Computed properties of PuFe3B2 (P6/mmm)

This crystal was built from PuRu3B2 (P6/mmm) by replacing Ru by Fe.

Method
PBEsol: plane-wave DFT (our DFT code), gave the structure
MACE-MPA-0: machine-learned potential, relaxed for itself

Computing times, on virtual CPUs of a shared AMD EPYC server
Method | k-points | One run
PBEsol (our DFT code) | 8×8×14 | 2.3 min on 1 CPU
MS-PBEl (VASP) | 8×8×14 | not given
MACE-MPA-0 | n/a | under 1 s on 1 CPU
One run is the wall time to compute the 6-atom cell from scratch, at fixed geometry with those k-points, plus any analysis of its bands, orbitals and charges, which differs between methods.

Several 5f metals to which DFT gives moments, such as δ-Pu and UAl2, really have no magnetic order. Spin-orbit coupling is strong in a 5f shell, and a method leaves it out unless its name or settings say otherwise. Energies that count from Pu use its fcc form with parallel spins, and not the stable α phase. PBEsol: Without a Hubbard U, the 5f levels lie too near the Fermi level, and PBEsol's volumes for magnetic 5f compounds are typically 4 to 5% below the measured ones. Bulk PuFe3B2 was computed with parallel spins. At its relaxed geometry under PBEsol, the lower of two antiparallel starts ends within 15 meV per magnetic atom, so the true order is left open.

Structure
The crystal is hexagonal (P6/mmm). Its primitive cell in fractional coordinates:
a, b, c = 5.101, 5.101, 2.781 Å; α, β, γ = 90°, 90°, 120°
B 0.6667 0.3333 0
B 0.3333 0.6667 0
Fe 0.5 0 0.5
Fe 0.5 0.5 0.5
Fe 0 0.5 0.5
Pu 0 0 0

Properties
Formation energy (eV/atom): MACE-MPA-0 gives −0.339
Volume per atom (Å³): MACE-MPA-0 gives 11.08
Bulk modulus (GPa): MACE-MPA-0 gives 229

r2SCAN in our DFT code has no result, as it didn't converge within the allowed steps. The hybrid HSE06 in our DFT code has no result, as its electronic state failed the program's own checks.

Stability
At 0 K, PBEsol finds no imaginary vibration at the zone centre.